Relaxed structures: Fe3Si

In Fe3Si, one Si atom in 8 was replaced by Co, Ni or Au. All runs used one cell of 32 atoms, in which the atoms and the lattice relaxed.

Co substituting for Si in Fe3Si (Fm-3m), 1 in 8, spin-polarized, relaxed in r2SCAN:
{"group": "Fm-3m", "cell": {"a": 11.266}, "sites": [["Co", "4b", 0, 0, 0.5], ["Fe", "8c", 0.25, 0.25, 0.25], ["Fe", "24e", 0, 0, 0.2478], ["Fe", "32f", 0.124, 0.124, 0.376], ["Fe", "32f", 0.1255, 0.1255, 0.1255], ["Si", "4a", 0, 0, 0], ["Si", "24d", 0, 0.25, 0.25]]}

Co substituting for Si in Fe3Si (Fm-3m), 1 in 8, spin-polarized, relaxed in PBEsol:
{"group": "Fm-3m", "cell": {"a": 11.079}, "sites": [["Co", "4b", 0, 0, 0.5], ["Fe", "8c", 0.25, 0.25, 0.25], ["Fe", "24e", 0, 0, 0.2505], ["Fe", "32f", 0.1252, 0.1252, 0.3748], ["Fe", "32f", 0.1253, 0.1253, 0.1253], ["Si", "4a", 0, 0, 0], ["Si", "24d", 0, 0.25, 0.25]]}

Co substituting for Si in Fe3Si (Fm-3m), 1 in 8, spin-polarized, relaxed in r2SCAN+rVV10:
{"group": "Fm-3m", "cell": {"a": 11.229}, "sites": [["Co", "4b", 0, 0, 0.5], ["Fe", "8c", 0.25, 0.25, 0.25], ["Fe", "24e", 0, 0, 0.2478], ["Fe", "32f", 0.1241, 0.1241, 0.3759], ["Fe", "32f", 0.1255, 0.1255, 0.1255], ["Si", "4a", 0, 0, 0], ["Si", "24d", 0, 0.25, 0.25]]}

Ni substituting for Si in Fe3Si (Fm-3m), 1 in 8, spin-polarized, relaxed in r2SCAN:
{"group": "Fm-3m", "cell": {"a": 11.271}, "sites": [["Fe", "8c", 0.25, 0.25, 0.25], ["Fe", "24e", 0, 0, 0.2487], ["Fe", "32f", 0.125, 0.125, 0.375], ["Fe", "32f", 0.1254, 0.1254, 0.1254], ["Ni", "4b", 0, 0, 0.5], ["Si", "4a", 0, 0, 0], ["Si", "24d", 0, 0.25, 0.25]]}

Ni substituting for Si in Fe3Si (Fm-3m), 1 in 8, spin-polarized, relaxed in PBEsol:
{"group": "Fm-3m", "cell": {"a": 11.061}, "sites": [["Fe", "8c", 0.25, 0.25, 0.25], ["Fe", "24e", 0, 0, 0.253], ["Fe", "32f", 0.1249, 0.1249, 0.1249], ["Fe", "32f", 0.1264, 0.1264, 0.3736], ["Ni", "4b", 0, 0, 0.5], ["Si", "4a", 0, 0, 0], ["Si", "24d", 0, 0.25, 0.25]]}

Ni substituting for Si in Fe3Si (Fm-3m), 1 in 8, spin-polarized, relaxed in r2SCAN+rVV10:
{"group": "Fm-3m", "cell": {"a": 11.236}, "sites": [["Fe", "8c", 0.25, 0.25, 0.25], ["Fe", "24e", 0, 0, 0.2488], ["Fe", "32f", 0.125, 0.125, 0.375], ["Fe", "32f", 0.1255, 0.1255, 0.1255], ["Ni", "4b", 0, 0, 0.5], ["Si", "4a", 0, 0, 0], ["Si", "24d", 0, 0.25, 0.25]]}

Au substituting for Si in Fe3Si (Fm-3m), 1 in 8, spin-polarized, relaxed in r2SCAN:
{"group": "Fm-3m", "cell": {"a": 11.355}, "sites": [["Au", "4b", 0, 0, 0.5], ["Fe", "8c", 0.25, 0.25, 0.25], ["Fe", "24e", 0, 0, 0.2494], ["Fe", "32f", 0.1252, 0.1252, 0.1252], ["Fe", "32f", 0.1296, 0.1296, 0.3704], ["Si", "4a", 0, 0, 0], ["Si", "24d", 0, 0.25, 0.25]]}

Au substituting for Si in Fe3Si (Fm-3m), 1 in 8, spin-polarized, relaxed in PBEsol:
{"group": "Fm-3m", "cell": {"a": 11.147}, "sites": [["Au", "4b", 0, 0, 0.5], ["Fe", "8c", 0.25, 0.25, 0.25], ["Fe", "24e", 0, 0, 0.252], ["Fe", "32f", 0.124, 0.124, 0.124], ["Fe", "32f", 0.1305, 0.1305, 0.3695], ["Si", "4a", 0, 0, 0], ["Si", "24d", 0, 0.25, 0.25]]}

Au substituting for Si in Fe3Si (Fm-3m), 1 in 8, spin-polarized, relaxed in r2SCAN+rVV10:
{"group": "Fm-3m", "cell": {"a": 11.319}, "sites": [["Au", "4b", 0, 0, 0.5], ["Fe", "8c", 0.25, 0.25, 0.25], ["Fe", "24e", 0, 0, 0.2495], ["Fe", "32f", 0.1251, 0.1251, 0.1251], ["Fe", "32f", 0.1296, 0.1296, 0.3704], ["Si", "4a", 0, 0, 0], ["Si", "24d", 0, 0.25, 0.25]]}
